Relaxed structures: MgZr2Rh

In MgZr2Rh at 6 GPa, every Zr atom was replaced by Sc, Ti or Hf. Each began in the structure of MgZr2Rh, and the atoms and the lattice relaxed at 6 GPa within its symmetry.

MgZr2Rh (P4mm), at 6 GPa, relaxed in r2SCAN (our DFT code):
{"group": "P4mm", "cell": {"a": 3.206, "c": 7.24}, "sites": [["Mg", "1a", 0, 0, 0.9998], ["Rh", "1b", 0.5, 0.5, 0.2093], ["Zr", "1a", 0, 0, 0.4188], ["Zr", "1b", 0.5, 0.5, 0.7039]]}

MgZr2Rh (P4mm), at 6 GPa, relaxed in optB86b-vdW (VASP):
{"group": "P4mm", "cell": {"a": 3.198, "c": 7.183}, "sites": [["Mg", "1a", 0, 0, 0.9979], ["Rh", "1b", 0.5, 0.5, 0.2093], ["Zr", "1a", 0, 0, 0.4202], ["Zr", "1b", 0.5, 0.5, 0.7046]]}

MgZr2Rh (P4mm), at 6 GPa, relaxed in revTPSS (VASP):
{"group": "P4mm", "cell": {"a": 3.193, "c": 7.186}, "sites": [["Mg", "1a", 0, 0, 0.9978], ["Rh", "1b", 0.5, 0.5, 0.21], ["Zr", "1a", 0, 0, 0.4199], ["Zr", "1b", 0.5, 0.5, 0.7042]]}

MgZr2Rh (P4mm), at 6 GPa, relaxed in LDA (SIESTA):
{"group": "P4mm", "cell": {"a": 3.167, "c": 7.086}, "sites": [["Mg", "1a", 0, 0, 0.9968], ["Rh", "1b", 0.5, 0.5, 0.2105], ["Zr", "1a", 0, 0, 0.4202], ["Zr", "1b", 0.5, 0.5, 0.7044]]}

MgSc2Rh (P4mm), at 6 GPa, spin-polarized, relaxed in r2SCAN (our DFT code):
{"group": "P4mm", "cell": {"a": 3.188, "c": 7.284}, "sites": [["Mg", "1a", 0, 0, 0.0033], ["Rh", "1b", 0.5, 0.5, 0.2089], ["Sc", "1a", 0, 0, 0.4089], ["Sc", "1b", 0.5, 0.5, 0.7109]]}

MgSc2Rh (P4mm), at 6 GPa, spin-polarized, relaxed in PBEsol (our DFT code):
{"group": "P4mm", "cell": {"a": 3.15, "c": 7.286}, "sites": [["Mg", "1a", 0, 0, 0.0015], ["Rh", "1b", 0.5, 0.5, 0.2106], ["Sc", "1a", 0, 0, 0.4083], ["Sc", "1b", 0.5, 0.5, 0.7114]]}

MgSc2Rh (P4mm), at 6 GPa, spin-polarized, relaxed in optB86b-vdW (VASP) (doubtful):
{"group": "P4mm", "cell": {"a": 3.138, "c": 7.456}, "sites": [["Mg", "1a", 0, 0, 0.0025], ["Rh", "1b", 0.5, 0.5, 0.2085], ["Sc", "1a", 0, 0, 0.4056], ["Sc", "1b", 0.5, 0.5, 0.7154]]}

MgSc2Rh (P4mm), at 6 GPa, spin-polarized, relaxed in HSE06 (our DFT code):
{"group": "P4mm", "cell": {"a": 3.185, "c": 7.3}, "sites": [["Mg", "1a", 0, 0, 0.0045], ["Rh", "1b", 0.5, 0.5, 0.2073], ["Sc", "1a", 0, 0, 0.4086], ["Sc", "1b", 0.5, 0.5, 0.7115]]}

MgSc2Rh (P4mm), at 6 GPa, spin-polarized, relaxed in HISS (our DFT code):
{"group": "P4mm", "cell": {"a": 3.185, "c": 7.307}, "sites": [["Mg", "1a", 0, 0, 0.0055], ["Rh", "1b", 0.5, 0.5, 0.2063], ["Sc", "1a", 0, 0, 0.4086], ["Sc", "1b", 0.5, 0.5, 0.7115]]}

MgSc2Rh (P4mm), at 6 GPa, spin-polarized, relaxed in LDA (SIESTA) (doubtful):
{"group": "P4mm", "cell": {"a": 3.107, "c": 7.295}, "sites": [["Mg", "1a", 0, 0, 0.0009], ["Rh", "1b", 0.5, 0.5, 0.2116], ["Sc", "1a", 0, 0, 0.4074], ["Sc", "1b", 0.5, 0.5, 0.712]]}

MgTi2Rh (P4mm), at 6 GPa, relaxed in r2SCAN (our DFT code):
{"group": "P4mm", "cell": {"a": 3.025, "c": 6.869}, "sites": [["Mg", "1a", 0, 0, 0.9881], ["Rh", "1b", 0.5, 0.5, 0.2246], ["Ti", "1a", 0, 0, 0.4323], ["Ti", "1b", 0.5, 0.5, 0.6868]]}

MgTi2Rh (P4mm), at 6 GPa, relaxed in PBEsol (our DFT code):
{"group": "P4mm", "cell": {"a": 3.003, "c": 6.837}, "sites": [["Mg", "1a", 0, 0, 0.9864], ["Rh", "1b", 0.5, 0.5, 0.2262], ["Ti", "1a", 0, 0, 0.4333], ["Ti", "1b", 0.5, 0.5, 0.686]]}

MgTi2Rh (P4mm), at 6 GPa, relaxed in optB86b-vdW (VASP):
{"group": "P4mm", "cell": {"a": 3.017, "c": 6.845}, "sites": [["Mg", "1a", 0, 0, 0.9862], ["Rh", "1b", 0.5, 0.5, 0.2249], ["Ti", "1a", 0, 0, 0.4339], ["Ti", "1b", 0.5, 0.5, 0.6869]]}

MgTi2Rh (P4mm), at 6 GPa, relaxed in revTPSS (VASP):
{"group": "P4mm", "cell": {"a": 3.011, "c": 6.828}, "sites": [["Mg", "1a", 0, 0, 0.9858], ["Rh", "1b", 0.5, 0.5, 0.2248], ["Ti", "1a", 0, 0, 0.4338], ["Ti", "1b", 0.5, 0.5, 0.6875]]}

MgTi2Rh (P4mm), at 6 GPa, relaxed in HSE06 (our DFT code):
{"group": "P4mm", "cell": {"a": 3.009, "c": 6.901}, "sites": [["Mg", "1a", 0, 0, 0.9897], ["Rh", "1b", 0.5, 0.5, 0.2238], ["Ti", "1a", 0, 0, 0.4325], ["Ti", "1b", 0.5, 0.5, 0.686]]}

MgTi2Rh (P4mm), at 6 GPa, relaxed in HISS (our DFT code):
{"group": "P4mm", "cell": {"a": 3.001, "c": 6.895}, "sites": [["Mg", "1a", 0, 0, 0.9906], ["Rh", "1b", 0.5, 0.5, 0.2225], ["Ti", "1a", 0, 0, 0.4327], ["Ti", "1b", 0.5, 0.5, 0.686]]}

MgTi2Rh (P4mm), at 6 GPa, relaxed in LDA (SIESTA):
{"group": "P4mm", "cell": {"a": 2.987, "c": 6.757}, "sites": [["Mg", "1a", 0, 0, 0.9849], ["Rh", "1b", 0.5, 0.5, 0.2259], ["Ti", "1a", 0, 0, 0.4344], ["Ti", "1b", 0.5, 0.5, 0.6867]]}

MgHf2Rh (P4mm), at 6 GPa, relaxed in r2SCAN (our DFT code):
{"group": "P4mm", "cell": {"a": 3.173, "c": 7.189}, "sites": [["Hf", "1a", 0, 0, 0.4223], ["Hf", "1b", 0.5, 0.5, 0.7018], ["Mg", "1a", 0, 0, 0.9984], ["Rh", "1b", 0.5, 0.5, 0.2094]]}

MgHf2Rh (P4mm), at 6 GPa, relaxed in PBEsol (our DFT code):
{"group": "P4mm", "cell": {"a": 3.155, "c": 7.127}, "sites": [["Hf", "1a", 0, 0, 0.4229], ["Hf", "1b", 0.5, 0.5, 0.7015], ["Mg", "1a", 0, 0, 0.9966], ["Rh", "1b", 0.5, 0.5, 0.211]]}

MgHf2Rh (P4mm), at 6 GPa, relaxed in optB86b-vdW (VASP):
{"group": "P4mm", "cell": {"a": 3.167, "c": 7.15}, "sites": [["Hf", "1a", 0, 0, 0.423], ["Hf", "1b", 0.5, 0.5, 0.702], ["Mg", "1a", 0, 0, 0.9967], ["Rh", "1b", 0.5, 0.5, 0.2102]]}

MgHf2Rh (P4mm), at 6 GPa, relaxed in revTPSS (VASP):
{"group": "P4mm", "cell": {"a": 3.156, "c": 7.142}, "sites": [["Hf", "1a", 0, 0, 0.4231], ["Hf", "1b", 0.5, 0.5, 0.7012], ["Mg", "1a", 0, 0, 0.9963], ["Rh", "1b", 0.5, 0.5, 0.2113]]}

MgHf2Rh (P4mm), at 6 GPa, relaxed in HSE06 (our DFT code):
{"group": "P4mm", "cell": {"a": 3.168, "c": 7.248}, "sites": [["Hf", "1a", 0, 0, 0.422], ["Hf", "1b", 0.5, 0.5, 0.7015], ["Mg", "1a", 0, 0, 0.0004], ["Rh", "1b", 0.5, 0.5, 0.208]]}

MgHf2Rh (P4mm), at 6 GPa, relaxed in HISS (our DFT code):
{"group": "P4mm", "cell": {"a": 3.163, "c": 7.258}, "sites": [["Hf", "1a", 0, 0, 0.4222], ["Hf", "1b", 0.5, 0.5, 0.7015], ["Mg", "1a", 0, 0, 0.0017], ["Rh", "1b", 0.5, 0.5, 0.2065]]}

MgHf2Rh (P4mm), at 6 GPa, relaxed in LDA (SIESTA):
{"group": "P4mm", "cell": {"a": 3.128, "c": 7.045}, "sites": [["Hf", "1a", 0, 0, 0.4236], ["Hf", "1b", 0.5, 0.5, 0.7011], ["Mg", "1a", 0, 0, 0.9951], ["Rh", "1b", 0.5, 0.5, 0.212]]}
